Relaxed structures: In2Al5P3As4

In In2Al5P3As4, every Al atom was replaced by B or Ga. Each began in the structure of In2Al5P3As4, and the atoms and the lattice relaxed within its symmetry.

In2Al5P3As4 (R3m), relaxed in PBEsol (our DFT code):
{"group": "R3m", "cell": {"a": 4.03, "c": 69.242}, "sites": [["Al", "3a", 0, 0, 0.1456], ["Al", "3a", 0, 0, 0.2845], ["Al", "3a", 0, 0, 0.5707], ["Al", "3a", 0, 0, 0.8568], ["Al", "3a", 0, 0, 0.9984], ["As", "3a", 0, 0, 0.249], ["As", "3a", 0, 0, 0.3939], ["As", "3a", 0, 0, 0.5352], ["As", "3a", 0, 0, 0.9629], ["In", "3a", 0, 0, 0.4316], ["In", "3a", 0, 0, 0.712], ["P", "3a", 0, 0, 0.1116], ["P", "3a", 0, 0, 0.6752], ["P", "3a", 0, 0, 0.8225]]}

In2Al5P3As4 (R3m), relaxed in LDA (VASP):
{"group": "R3m", "cell": {"a": 4.007, "c": 68.817}, "sites": [["Al", "3a", 0, 0, 0.0014], ["Al", "3a", 0, 0, 0.1433], ["Al", "3a", 0, 0, 0.4293], ["Al", "3a", 0, 0, 0.7154], ["Al", "3a", 0, 0, 0.8545], ["As", "3a", 0, 0, 0.037], ["As", "3a", 0, 0, 0.4648], ["As", "3a", 0, 0, 0.6061], ["As", "3a", 0, 0, 0.7509], ["In", "3a", 0, 0, 0.2879], ["In", "3a", 0, 0, 0.5685], ["P", "3a", 0, 0, 0.1776], ["P", "3a", 0, 0, 0.3246], ["P", "3a", 0, 0, 0.8886]]}

In2Al5P3As4 (R3m), relaxed in SCAN+rVV10 (VASP):
{"group": "R3m", "cell": {"a": 4.023, "c": 69.166}, "sites": [["Al", "3a", 0, 0, 0.1455], ["Al", "3a", 0, 0, 0.2846], ["Al", "3a", 0, 0, 0.5708], ["Al", "3a", 0, 0, 0.8568], ["Al", "3a", 0, 0, 0.9984], ["As", "3a", 0, 0, 0.2491], ["As", "3a", 0, 0, 0.3938], ["As", "3a", 0, 0, 0.5353], ["As", "3a", 0, 0, 0.9629], ["In", "3a", 0, 0, 0.4315], ["In", "3a", 0, 0, 0.712], ["P", "3a", 0, 0, 0.1115], ["P", "3a", 0, 0, 0.6752], ["P", "3a", 0, 0, 0.8225]]}

In2Al5P3As4 (R3m), relaxed in LC-ωPBE (our DFT code):
{"group": "R3m", "cell": {"a": 3.984, "c": 68.649}, "sites": [["Al", "3a", 0, 0, 0.1453], ["Al", "3a", 0, 0, 0.2846], ["Al", "3a", 0, 0, 0.5707], ["Al", "3a", 0, 0, 0.8568], ["Al", "3a", 0, 0, 0.9985], ["As", "3a", 0, 0, 0.2491], ["As", "3a", 0, 0, 0.3938], ["As", "3a", 0, 0, 0.5353], ["As", "3a", 0, 0, 0.963], ["In", "3a", 0, 0, 0.4313], ["In", "3a", 0, 0, 0.7122], ["P", "3a", 0, 0, 0.1112], ["P", "3a", 0, 0, 0.6756], ["P", "3a", 0, 0, 0.8225]]}

In2B5P3As4 (R3m), unstable to distortion according to a learned potential, relaxed in r2SCAN (VASP) (doubtful: this method may have relaxed the cell to another structure than the given one):
{"group": "R3m", "cell": {"a": 3.361, "c": 70.809}, "sites": [["As", "3a", 0, 0, 0.0467], ["As", "3a", 0, 0, 0.4582], ["As", "3a", 0, 0, 0.6143], ["As", "3a", 0, 0, 0.7525], ["B", "3a", 0, 0, 0.0172], ["B", "3a", 0, 0, 0.1348], ["B", "3a", 0, 0, 0.4289], ["B", "3a", 0, 0, 0.7232], ["B", "3a", 0, 0, 0.8381], ["In", "3a", 0, 0, 0.3057], ["In", "3a", 0, 0, 0.5606], ["P", "3a", 0, 0, 0.1624], ["P", "3a", 0, 0, 0.3419], ["P", "3a", 0, 0, 0.8655]]}

In2B5P3As4 (R3m), unstable to distortion according to a learned potential, relaxed in HSE06 (our DFT code) (doubtful: this method may have relaxed the cell to another structure than the given one):
{"group": "R3m", "cell": {"a": 3.35, "c": 71.472}, "sites": [["As", "3a", 0, 0, 0.2475], ["As", "3a", 0, 0, 0.384], ["As", "3a", 0, 0, 0.5423], ["As", "3a", 0, 0, 0.9528], ["B", "3a", 0, 0, 0.163], ["B", "3a", 0, 0, 0.2764], ["B", "3a", 0, 0, 0.5712], ["B", "3a", 0, 0, 0.8658], ["B", "3a", 0, 0, 0.9819], ["In", "3a", 0, 0, 0.4408], ["In", "3a", 0, 0, 0.6928], ["P", "3a", 0, 0, 0.1358], ["P", "3a", 0, 0, 0.6571], ["P", "3a", 0, 0, 0.8385]]}

In2Ga5P3As4 (R3m), relaxed in LDA (VASP):
{"group": "R3m", "cell": {"a": 3.986, "c": 68.635}, "sites": [["As", "3a", 0, 0, 0.249], ["As", "3a", 0, 0, 0.394], ["As", "3a", 0, 0, 0.5353], ["As", "3a", 0, 0, 0.9627], ["Ga", "3a", 0, 0, 0.1457], ["Ga", "3a", 0, 0, 0.2844], ["Ga", "3a", 0, 0, 0.5706], ["Ga", "3a", 0, 0, 0.8569], ["Ga", "3a", 0, 0, 0.9982], ["In", "3a", 0, 0, 0.4316], ["In", "3a", 0, 0, 0.7119], ["P", "3a", 0, 0, 0.1118], ["P", "3a", 0, 0, 0.6752], ["P", "3a", 0, 0, 0.8228]]}

In2Ga5P3As4 (R3m), relaxed in r2SCAN (VASP):
{"group": "R3m", "cell": {"a": 4.029, "c": 69.353}, "sites": [["As", "3a", 0, 0, 0.0374], ["As", "3a", 0, 0, 0.4647], ["As", "3a", 0, 0, 0.6061], ["As", "3a", 0, 0, 0.751], ["Ga", "3a", 0, 0, 0.002], ["Ga", "3a", 0, 0, 0.143], ["Ga", "3a", 0, 0, 0.4293], ["Ga", "3a", 0, 0, 0.7157], ["Ga", "3a", 0, 0, 0.8543], ["In", "3a", 0, 0, 0.2881], ["In", "3a", 0, 0, 0.5683], ["P", "3a", 0, 0, 0.1771], ["P", "3a", 0, 0, 0.3249], ["P", "3a", 0, 0, 0.8882]]}

In2Ga5P3As4 (R3m), relaxed in SCAN+rVV10 (VASP):
{"group": "R3m", "cell": {"a": 4.017, "c": 69.191}, "sites": [["As", "3a", 0, 0, 0.2491], ["As", "3a", 0, 0, 0.3939], ["As", "3a", 0, 0, 0.5353], ["As", "3a", 0, 0, 0.9628], ["Ga", "3a", 0, 0, 0.1455], ["Ga", "3a", 0, 0, 0.2845], ["Ga", "3a", 0, 0, 0.5707], ["Ga", "3a", 0, 0, 0.8568], ["Ga", "3a", 0, 0, 0.9982], ["In", "3a", 0, 0, 0.4316], ["In", "3a", 0, 0, 0.7121], ["P", "3a", 0, 0, 0.1115], ["P", "3a", 0, 0, 0.6753], ["P", "3a", 0, 0, 0.8226]]}

In2Ga5P3As4 (R3m), relaxed in LC-ωPBE (our DFT code):
{"group": "R3m", "cell": {"a": 3.957, "c": 68.422}, "sites": [["As", "3a", 0, 0, 0.2491], ["As", "3a", 0, 0, 0.3939], ["As", "3a", 0, 0, 0.5354], ["As", "3a", 0, 0, 0.9627], ["Ga", "3a", 0, 0, 0.1457], ["Ga", "3a", 0, 0, 0.2843], ["Ga", "3a", 0, 0, 0.5707], ["Ga", "3a", 0, 0, 0.857], ["Ga", "3a", 0, 0, 0.9981], ["In", "3a", 0, 0, 0.4315], ["In", "3a", 0, 0, 0.7119], ["P", "3a", 0, 0, 0.1116], ["P", "3a", 0, 0, 0.6753], ["P", "3a", 0, 0, 0.8229]]}

In2Ga5P3As4 (R3m), relaxed in HSE06 (our DFT code):
{"group": "R3m", "cell": {"a": 4.037, "c": 69.477}, "sites": [["As", "3a", 0, 0, 0.249], ["As", "3a", 0, 0, 0.3939], ["As", "3a", 0, 0, 0.5353], ["As", "3a", 0, 0, 0.9628], ["Ga", "3a", 0, 0, 0.1456], ["Ga", "3a", 0, 0, 0.2844], ["Ga", "3a", 0, 0, 0.5706], ["Ga", "3a", 0, 0, 0.8568], ["Ga", "3a", 0, 0, 0.9982], ["In", "3a", 0, 0, 0.4316], ["In", "3a", 0, 0, 0.7121], ["P", "3a", 0, 0, 0.1116], ["P", "3a", 0, 0, 0.6753], ["P", "3a", 0, 0, 0.8227]]}

In2Ga5P3As4 (R3m), held on the lattice of In2Al5P3As4, relaxed in PBEsol (our DFT code):
{"group": "R3m", "cell": {"a": 4.03, "c": 69.241}, "sites": [["As", "3a", 0, 0, 0.0373], ["As", "3a", 0, 0, 0.4648], ["As", "3a", 0, 0, 0.6061], ["As", "3a", 0, 0, 0.751], ["Ga", "3a", 0, 0, 0.0018], ["Ga", "3a", 0, 0, 0.1431], ["Ga", "3a", 0, 0, 0.4294], ["Ga", "3a", 0, 0, 0.7156], ["Ga", "3a", 0, 0, 0.8543], ["In", "3a", 0, 0, 0.288], ["In", "3a", 0, 0, 0.5683], ["P", "3a", 0, 0, 0.1773], ["P", "3a", 0, 0, 0.3248], ["P", "3a", 0, 0, 0.8883]]}

In2Ga5P3As4 (R3m), held on the lattice of In2Al5P3As4, relaxed in r2SCAN (VASP):
{"group": "R3m", "cell": {"a": 4.035, "c": 69.393}, "sites": [["As", "3a", 0, 0, 0.0374], ["As", "3a", 0, 0, 0.4647], ["As", "3a", 0, 0, 0.6061], ["As", "3a", 0, 0, 0.751], ["Ga", "3a", 0, 0, 0.002], ["Ga", "3a", 0, 0, 0.1431], ["Ga", "3a", 0, 0, 0.4293], ["Ga", "3a", 0, 0, 0.7157], ["Ga", "3a", 0, 0, 0.8543], ["In", "3a", 0, 0, 0.288], ["In", "3a", 0, 0, 0.5683], ["P", "3a", 0, 0, 0.1771], ["P", "3a", 0, 0, 0.3248], ["P", "3a", 0, 0, 0.8882]]}

In2Ga5P3As4 (R3m), held on the lattice of In2Al5P3As4, relaxed in HSE06 (our DFT code):
{"group": "R3m", "cell": {"a": 4.037, "c": 69.407}, "sites": [["As", "3a", 0, 0, 0.249], ["As", "3a", 0, 0, 0.3939], ["As", "3a", 0, 0, 0.5353], ["As", "3a", 0, 0, 0.9628], ["Ga", "3a", 0, 0, 0.1456], ["Ga", "3a", 0, 0, 0.2844], ["Ga", "3a", 0, 0, 0.5707], ["Ga", "3a", 0, 0, 0.8569], ["Ga", "3a", 0, 0, 0.9982], ["In", "3a", 0, 0, 0.4316], ["In", "3a", 0, 0, 0.7121], ["P", "3a", 0, 0, 0.1116], ["P", "3a", 0, 0, 0.6753], ["P", "3a", 0, 0, 0.8227]]}
